Relaxed structures: BaSrHfZrO6

In BaSrHfZrO6, every Zr atom was replaced by Ti, Nb, Sn or Pb. Each began in the structure of BaSrHfZrO6, and the atoms and the lattice relaxed within its symmetry.

BaSrHfZrO6 (F-43m), unstable to distortion according to a learned potential, relaxed in PBE:
{"group": "F-43m", "cell": {"a": 8.379}, "sites": [["Ba", "4d", 0.25, 0.25, 0.75], ["Hf", "4a", 0, 0, 0], ["O", "24f", 0, 0, 0.2494], ["Sr", "4c", 0.25, 0.25, 0.25], ["Zr", "4b", 0, 0, 0.5]]}

BaSrHfNbO6 (F-43m), relaxed in PBE:
{"group": "F-43m", "cell": {"a": 8.27}, "sites": [["Ba", "4d", 0.25, 0.25, 0.75], ["Hf", "4a", 0, 0, 0], ["Nb", "4b", 0, 0, 0.5], ["O", "24f", 0, 0, 0.2534], ["Sr", "4c", 0.25, 0.25, 0.25]]}

BaSrHfSnO6 (F-43m), unstable to distortion according to a learned potential, relaxed in PBE:
{"group": "F-43m", "cell": {"a": 8.316}, "sites": [["Ba", "4d", 0.25, 0.25, 0.75], ["Hf", "4a", 0, 0, 0], ["O", "24f", 0, 0, 0.2502], ["Sn", "4b", 0, 0, 0.5], ["Sr", "4c", 0.25, 0.25, 0.25]]}

BaSrHfPbO6 (F-43m), unstable to distortion according to a learned potential, relaxed in PBE:
{"group": "F-43m", "cell": {"a": 8.478}, "sites": [["Ba", "4d", 0.25, 0.25, 0.75], ["Hf", "4a", 0, 0, 0], ["O", "24f", 0, 0, 0.2445], ["Pb", "4b", 0, 0, 0.5], ["Sr", "4c", 0.25, 0.25, 0.25]]}

BaSrHfTiO6 (F-43m), held on the lattice of BaSrHfZrO6, relaxed in PBE:
{"group": "F-43m", "cell": {"a": 8.379}, "sites": [["Ba", "4d", 0.25, 0.25, 0.75], ["Hf", "4a", 0, 0, 0], ["O", "24f", 0, 0, 0.256], ["Sr", "4c", 0.25, 0.25, 0.25], ["Ti", "4b", 0, 0, 0.5]]}
